Relaxed structures: BAlPSb

In BAlPSb, every P atom was replaced by N or As. Each began in the structure of BAlPSb, and the atoms and the lattice relaxed within its symmetry.

BAlAsSb (Pmm2), held on the lattice of BAlPSb, relaxed in PBE (VASP):
{"group": "Pmm2", "cell": {"a": 3.543, "b": 3.851, "c": 5.69}, "sites": [["Al", "1d", 0.5, 0.5, 0.5311], ["As", "1c", 0.5, 0, 0.7825], ["B", "1a", 0, 0, 0.9847], ["Sb", "1b", 0, 0.5, 0.2018]]}
